Relaxed structures: LiInTe2

Biaxial strain was applied to LiInTe2 in the (0001) plane. Positive strain is tensile. Indices refer to the conventional cell of the ordered crystal (P3m1). The atoms and the rest of the lattice relaxed, so that the only stress is the imposed one.

LiInTe2 (P3m1), +0.75% biaxial strain in the (0001) plane, relaxed in PBEsol (ABINIT):
{"group": "P3m1", "cell": {"a": 4.541, "c": 7.232}, "sites": [["In", "1c", "2/3", "1/3", 0.0315], ["Li", "1a", 0, 0, 0.4575], ["Te", "1a", 0, 0, 0.8575], ["Te", "1c", "2/3", "1/3", 0.4035]]}

LiInTe2 (P3m1), +1.5% biaxial strain in the (0001) plane, relaxed in PBEsol (ABINIT):
{"group": "P3m1", "cell": {"a": 4.575, "c": 7.19}, "sites": [["In", "1c", "2/3", "1/3", 0.0309], ["Li", "1a", 0, 0, 0.4553], ["Te", "1a", 0, 0, 0.8582], ["Te", "1c", "2/3", "1/3", 0.4056]]}

LiInTe2 (P3m1), +2.25% biaxial strain in the (0001) plane, relaxed in PBEsol (ABINIT):
{"group": "P3m1", "cell": {"a": 4.609, "c": 7.147}, "sites": [["In", "1c", "2/3", "1/3", 0.0302], ["Li", "1a", 0, 0, 0.4533], ["Te", "1a", 0, 0, 0.8589], ["Te", "1c", "2/3", "1/3", 0.4075]]}

LiInTe2 (P3m1), +2.25% biaxial strain in the (0001) plane, other dimensions held, relaxed in PBEsol (ABINIT):
{"group": "P3m1", "cell": {"a": 4.609, "c": 7.272}, "sites": [["In", "1c", "2/3", "1/3", 0.031], ["Li", "1a", 0, 0, 0.4561], ["Te", "1a", 0, 0, 0.8607], ["Te", "1c", "2/3", "1/3", 0.4021]]}
